Relaxed structures: BaMo3Se3

In BaMo3Se3, a fraction x of the Mo atoms was replaced by W. Every composition used one cell of 14 atoms with 6 of these sites, and the atoms and the lattice relaxed.

BaMo3Se3 (P63/m), relaxed in r2SCAN (VASP):
{"group": "P6_3/m", "cell": {"a": 9.035, "c": 4.505}, "sites": [["Ba", "2c", "1/3", "2/3", 0.25], ["Mo", "6h", 0.0357, 0.1834, 0.25], ["Se", "6h", 0.0725, 0.373, 0.75]]}

BaMo3Se3 (P63/m), relaxed in PBEsol (GPAW):
{"group": "P6_3/m", "cell": {"a": 8.864, "c": 4.465}, "sites": [["Ba", "2c", "1/3", "2/3", 0.25], ["Mo", "6h", 0.0358, 0.1875, 0.25], ["Se", "6h", 0.0711, 0.3736, 0.75]]}

BaMo3Se3 (P63/m), relaxed in optPBE-vdW (VASP):
{"group": "P6_3/m", "cell": {"a": 9.057, "c": 4.535}, "sites": [["Ba", "2c", "1/3", "2/3", 0.25], ["Mo", "6h", 0.0356, 0.1845, 0.25], ["Se", "6h", 0.072, 0.3751, 0.75]]}

BaMo2WSe3 (P21/m), relaxed in PBEsol (GPAW):
{"group": "P2_1/m", "cell": {"a": 8.864, "b": 4.465, "c": 8.886, "beta": 119.91}, "sites": [["Ba", "2e", 0.3322, 0.75, 0.6649], ["Mo", "2e", 0.1539, 0.75, 0.9651], ["Mo", "2e", 0.189, 0.25, 0.1517], ["Se", "2e", 0.0703, 0.25, 0.3725], ["Se", "2e", 0.3037, 0.25, 0.9277], ["Se", "2e", 0.3744, 0.75, 0.3042], ["W", "2e", 0.035, 0.75, 0.1852]]}

BaMo2WSe3 (P21/m), relaxed in optPBE-vdW (VASP):
{"group": "P2_1/m", "cell": {"a": 9.062, "b": 4.531, "c": 9.077, "beta": 119.94}, "sites": [["Ba", "2e", 0.3328, 0.75, 0.6652], ["Mo", "2e", 0.151, 0.75, 0.9651], ["Mo", "2e", 0.1863, 0.25, 0.1493], ["Se", "2e", 0.0713, 0.25, 0.3745], ["Se", "2e", 0.3037, 0.25, 0.9264], ["Se", "2e", 0.376, 0.75, 0.3049], ["W", "2e", 0.0351, 0.75, 0.1824]]}

BaMoW2Se3 (P21/m), relaxed in PBEsol (GPAW):
{"group": "P2_1/m", "cell": {"a": 8.89, "b": 4.464, "c": 8.89, "beta": 119.86}, "sites": [["Ba", "2e", 0.3343, 0.75, 0.6661], ["Mo", "2e", 0.0364, 0.75, 0.8463], ["Se", "2e", 0.0715, 0.25, 0.6948], ["Se", "2e", 0.304, 0.25, 0.3737], ["Se", "2e", 0.3751, 0.75, 0.0714], ["W", "2e", 0.1502, 0.75, 0.1866], ["W", "2e", 0.1865, 0.25, 0.0343]]}

BaMoW2Se3 (P21/m), relaxed in optPBE-vdW (VASP):
{"group": "P2_1/m", "cell": {"a": 9.084, "b": 4.526, "c": 9.086, "beta": 119.89}, "sites": [["Ba", "2e", 0.3339, 0.75, 0.6657], ["Mo", "2e", 0.0364, 0.75, 0.8489], ["Se", "2e", 0.0726, 0.25, 0.6944], ["Se", "2e", 0.305, 0.25, 0.3755], ["Se", "2e", 0.3768, 0.75, 0.0727], ["W", "2e", 0.1475, 0.75, 0.184], ["W", "2e", 0.1837, 0.25, 0.0345]]}

Ba2MoW5Se6 (Pm), relaxed in PBEsol (GPAW):
{"group": "Pm", "cell": {"a": 8.901, "b": 4.463, "c": 8.901, "beta": 119.91}, "sites": [["Ba", "1a", 0.3338, 0, 0.6669], ["Ba", "1b", 0.6657, 0.5, 0.3341], ["Mo", "1a", 0.0365, 0, 0.8459], ["Se", "1a", 0.3752, 0, 0.0714], ["Se", "1a", 0.6955, 0, 0.6259], ["Se", "1a", 0.9287, 0, 0.3054], ["Se", "1b", 0.071, 0.5, 0.6946], ["Se", "1b", 0.3049, 0.5, 0.3758], ["Se", "1b", 0.6239, 0.5, 0.9294], ["W", "1a", 0.1516, 0, 0.1873], ["W", "1a", 0.8125, 0, 0.9644], ["W", "1b", 0.1869, 0.5, 0.0344], ["W", "1b", 0.8494, 0.5, 0.8129], ["W", "1b", 0.9643, 0.5, 0.1516]]}

Ba2MoW5Se6 (Pm), relaxed in optPBE-vdW (VASP):
{"group": "Pm", "cell": {"a": 9.097, "b": 4.523, "c": 9.097, "beta": 119.92}, "sites": [["Ba", "1a", 0.3337, 0, 0.6669], ["Ba", "1b", 0.6658, 0.5, 0.3344], ["Mo", "1a", 0.0366, 0, 0.8484], ["Se", "1a", 0.377, 0, 0.0729], ["Se", "1a", 0.6944, 0, 0.6242], ["Se", "1a", 0.9278, 0, 0.3058], ["Se", "1b", 0.0722, 0.5, 0.694], ["Se", "1b", 0.3054, 0.5, 0.3775], ["Se", "1b", 0.6224, 0.5, 0.9285], ["W", "1a", 0.1489, 0, 0.1846], ["W", "1a", 0.8152, 0, 0.9642], ["W", "1b", 0.184, 0.5, 0.0344], ["W", "1b", 0.8521, 0.5, 0.8155], ["W", "1b", 0.9643, 0.5, 0.1487]]}

BaW3Se3 (P63/m), relaxed in PBEsol (GPAW):
{"group": "P6_3/m", "cell": {"a": 8.911, "c": 4.463}, "sites": [["Ba", "2c", "1/3", "2/3", 0.25], ["Se", "6h", 0.0707, 0.3762, 0.75], ["W", "6h", 0.0357, 0.1878, 0.25]]}

BaW3Se3 (P63/m), relaxed in optPBE-vdW (VASP):
{"group": "P6_3/m", "cell": {"a": 9.109, "c": 4.521}, "sites": [["Ba", "2c", "1/3", "2/3", 0.25], ["Se", "6h", 0.0718, 0.3779, 0.75], ["W", "6h", 0.0359, 0.1852, 0.25]]}
